Hf9Mo4Co (P63/mmc)

The starting structure is Materials Project mp-973612.

Method
VASP relaxed the atoms and the lattice in PBE, with PBE PAW potentials (Co, Mo_pv, Hf_pv), a 520 eV cutoff, Gaussian smearing of 0.1 eV and 4×4×3 k-points along the computed cell's own vectors. The spins are collinear and spin–orbit coupling is left out, so no moment has an orbital part. An atom's moment is the part within a sphere round it, so the atoms' moments needn't add up to the cell's.

Computing times, on virtual CPUs of a shared server
Method | k-points | Work | Runs | Total CPU time
PBE (VASP) | 4×4×3 | 1 cell of 28 atoms, relaxed | 3 | 3 h
A total includes any relaxation, mostly from another method's geometry, and further runs for band edges, spin states, other properties or references, whose cells and meshes can differ.

The PBE formation energy is against the pure elements, each relaxed by the same method, and has no fitted corrections. In a test on known compounds, such values lay typically 0.05 eV per atom from measured enthalpies, and over 0.18 in one case of ten. It doesn't show whether the crystal is stable against other compounds.

Structure
The crystal is hexagonal, P63/mmc (No. 194), with a = 8.678 Å, c = 8.407 Å. These and the sites are of the conventional cell, and the computed one has 28 atoms.

Element | Site | Position | Spin moment in PBE (μB)
Co | 2c | 1/3, 2/3, 1/4 | 0.00
Mo | 2a | 0, 0, 0 | 0.00
Mo | 6h | 0.2232, 0.1116, 1/4 | 0.00
Hf | 12k | 0.2014, 0.4028, 0.0585 | 0.00
Hf | 6h | 0.5423, 0.0846, 1/4 | 0.00

Results
Net spin moment of the 28-atom cell: PBE gives 0.00 μB
Formation energy: PBE gives −0.173 eV/atom
Volume: PBE gives 19.58 Å³ per atom

In PBE the state given has no atom with a moment of 0.1 μB or more, and no gap or one of under 0.1 eV. Its spins started with sizes of 2.5 μB on Co. The crystal was first relaxed from a start with parallel spins, and one other pattern of signs was then tried at that geometry. That ended with much the same moments as the first. An order that wasn't tried may lie lower. The relaxation kept the symmetry of the atoms and their starting spins. Any distortions of under 0.02 Å were then averaged out.